Relaxed structures: CoAsS

In CoAsS, every Co atom was replaced by Rh or Ir. Each began in the structure of CoAsS, and the atoms and the lattice relaxed within its symmetry.

CoAsS (Pmn21), relaxed in r2SCAN (VASP):
{"group": "Pmn2_1", "cell": {"a": 3.464, "b": 4.582, "c": 5.544}, "sites": [["As", "2a", 0, 0.0416, 0.3732], ["Co", "2a", 0, 0.2613, 0.9974], ["S", "2a", 0, 0.4488, 0.6234]]}

RhAsS (Pmn21), relaxed in r2SCAN (VASP):
{"group": "Pmn2_1", "cell": {"a": 3.661, "b": 4.741, "c": 5.815}, "sites": [["As", "2a", 0, 0.0479, 0.3787], ["Rh", "2a", 0, 0.253, 0.9982], ["S", "2a", 0, 0.439, 0.617]]}

RhAsS (Pmn21), relaxed in PBEsol (VASP):
{"group": "Pmn2_1", "cell": {"a": 3.653, "b": 4.681, "c": 5.773}, "sites": [["As", "2a", 0, 0.0449, 0.3772], ["Rh", "2a", 0, 0.2578, 0.9979], ["S", "2a", 0, 0.4431, 0.6188]]}

IrAsS (Pmn21), relaxed in r2SCAN (VASP):
{"group": "Pmn2_1", "cell": {"a": 3.712, "b": 4.713, "c": 5.818}, "sites": [["As", "2a", 0, 0.0436, 0.378], ["Ir", "2a", 0, 0.254, 0.9986], ["S", "2a", 0, 0.4437, 0.6173]]}

IrAsS (Pmn21), relaxed in PBEsol (VASP):
{"group": "Pmn2_1", "cell": {"a": 3.707, "b": 4.667, "c": 5.787}, "sites": [["As", "2a", 0, 0.0416, 0.3771], ["Ir", "2a", 0, 0.258, 0.9983], ["S", "2a", 0, 0.4467, 0.6185]]}

RhAsS (Pmn21), held on the lattice of CoAsS, relaxed in r2SCAN (VASP):
{"group": "Pmn2_1", "cell": {"a": 3.464, "b": 4.583, "c": 5.543}, "sites": [["As", "2a", 0, 0.0507, 0.3784], ["Rh", "2a", 0, 0.2585, 0.9977], ["S", "2a", 0, 0.4379, 0.6178]]}

RhAsS (Pmn21), held on the lattice of CoAsS, relaxed in PBEsol (VASP):
{"group": "Pmn2_1", "cell": {"a": 3.439, "b": 4.532, "c": 5.494}, "sites": [["As", "2a", 0, 0.0488, 0.3772], ["Rh", "2a", 0, 0.2626, 0.9976], ["S", "2a", 0, 0.4403, 0.6191]]}
